Relaxed structures: La3CoSn

In La3CoSn, one Co atom in 8 was replaced by Cu or Ir. All runs used one cell of 40 atoms, in which the atoms and the lattice relaxed.

La3CoSn (Pm-3m), relaxed in PBEsol:
{"group": "Pm-3m", "cell": {"a": 5.209}, "sites": [["Co", "1b", 0.5, 0.5, 0.5], ["La", "3c", 0, 0.5, 0.5], ["Sn", "1a", 0, 0, 0]]}

La3CoSn (Pm-3m), relaxed in HSE06:
{"group": "Pm-3m", "cell": {"a": 5.278}, "sites": [["Co", "1b", 0.5, 0.5, 0.5], ["La", "3c", 0, 0.5, 0.5], ["Sn", "1a", 0, 0, 0]]}

La3CoSn (Pm-3m), relaxed in HISS:
{"group": "Pm-3m", "cell": {"a": 5.277}, "sites": [["Co", "1b", 0.5, 0.5, 0.5], ["La", "3c", 0, 0.5, 0.5], ["Sn", "1a", 0, 0, 0]]}

Cu substituting for Co in La3CoSn (Pm-3m), 1 in 8, relaxed in PBEsol:
40
Lattice="10.3515 -0.0002 0 -0.0002 10.3506 0.0015 0 0.0015 10.7383" pbc="T T T"
La 7.771 2.587 0.065
La 2.593 7.761 0.066
La 5.29 1.924 2.672
Cu 2.591 2.586 2.678
Co 7.766 2.586 2.678
La 10.242 3.248 2.684
La 3.253 5.287 2.679
La 7.012 5.267 2.678
La 10.259 7.007 2.678
Co 2.591 7.761 2.679
Co 7.766 7.761 2.679
La 5.274 8.515 2.679
La 1.928 10.235 2.679
La 8.52 10.255 2.679
La 7.761 2.585 5.291
La 2.588 7.762 5.292
La 7.767 7.762 5.444
Sn 0.026 0.006 5.548
Sn 5.174 0.024 5.548
La 2.595 2.586 5.467
Sn 0.008 5.152 5.55
Sn 5.156 5.17 5.55
La 7.84 0.036 8.047
Co 2.591 2.587 8.047
Co 7.766 2.586 8.047
La 10.316 2.636 8.044
La 7.693 5.137 8.047
La 2.64 5.213 8.048
Co 2.59 7.762 8.048
La 5.141 7.835 8.046
Co 7.766 7.762 8.048
La 2.541 10.311 8.048
La 5.217 2.537 8.051
La 0.039 7.689 8.051
Sn 0.025 0.003 10.545
Sn 5.174 0.021 10.545
Sn 0.007 5.15 10.547
Sn 5.155 5.167 10.547
La 2.586 2.587 10.628
La 7.766 7.762 10.652

Ir substituting for Co in La3CoSn (Pm-3m), 1 in 8, relaxed in PBEsol:
40
Lattice="10.3793 -0.0014 -0.0007 -0.0014 10.3774 0.0014 -0.0007 0.0014 10.7013" pbc="T T T"
La 7.778 2.595 0.031
La 2.586 7.777 0.031
La 7.778 7.786 0.031
La 10.306 1.842 2.68
Ir 2.589 2.597 2.682
Co 7.778 2.596 2.681
La 5.251 3.351 2.683
La 8.431 5.198 2.681
La 1.834 5.26 2.691
La 5.191 7.133 2.682
Co 2.588 7.786 2.682
Co 7.778 7.785 2.682
La 10.364 8.438 2.682
La 3.342 10.312 2.674
La 7.124 10.372 2.682
La 7.779 2.598 5.331
La 2.59 7.794 5.333
La 7.777 7.785 5.333
La 2.589 2.584 5.433
Sn 5.199 5.203 5.547
Sn 10.358 5.209 5.549
Sn 5.193 10.362 5.548
Sn 10.356 10.367 5.549
La 10.343 2.522 8.033
Co 2.588 2.598 8.032
Co 7.778 2.597 8.032
La 5.213 2.672 8.031
La 2.515 5.22 8.022
La 7.848 5.199 8.034
La 5.19 7.717 8.034
Co 2.588 7.786 8.033
Co 7.777 7.786 8.033
La 10.364 7.855 8.031
La 2.66 10.353 8.043
La 7.707 10.372 8.032
Sn 5.198 5.205 10.516
Sn 10.361 5.209 10.517
Sn 5.197 10.363 10.516
Sn 10.356 10.369 10.518
La 2.587 2.612 10.631

Ir substituting for Co in La3CoSn (Pm-3m), 1 in 8, relaxed in HISS:
40
Lattice="10.72 -0.0167 0.014 -0.0167 10.4966 -0.0089 0.0145 -0.0092 10.7163" pbc="T T T"
La 8.127 2.612 0.168
La 2.678 7.836 0.152
La 5.346 2.958 2.591
La 3.024 10.385 2.644
Ir 2.674 2.62 2.686
Co 8.034 2.612 2.693
La 8.421 5.328 2.693
La 2.307 5.353 2.72
La 5.545 7.482 2.71
Co 2.665 7.869 2.682
Co 8.025 7.86 2.689
La 10.505 8.239 2.668
La 7.629 10.392 2.685
La 0.002 2.283 2.781
La 7.941 2.612 5.219
La 2.653 7.902 5.212
Sn 5.371 5.223 5.429
Sn 10.71 5.239 5.421
Sn 5.343 10.455 5.409
Sn 10.68 10.469 5.443
La 2.763 2.592 5.561
La 8.054 7.857 5.589
Co 2.681 2.616 8.045
La 10.527 2.573 7.975
La 2.666 5.219 8.013
La 8.059 5.238 8.049
La 5.158 7.836 8.024
Co 2.672 7.864 8.04
Co 8.032 7.856 8.047
La 8.006 10.473 8.045
La 2.696 0.013 8.076
La 5.555 2.642 8.128
Co 8.041 2.607 8.052
La 0.187 7.893 8.056
La 2.598 2.64 10.528
La 8.011 7.855 10.505
Sn 10.71 -0.008 10.674
Sn 5.385 5.243 10.651
Sn 10.722 5.256 10.685
Sn 5.355 10.473 10.673
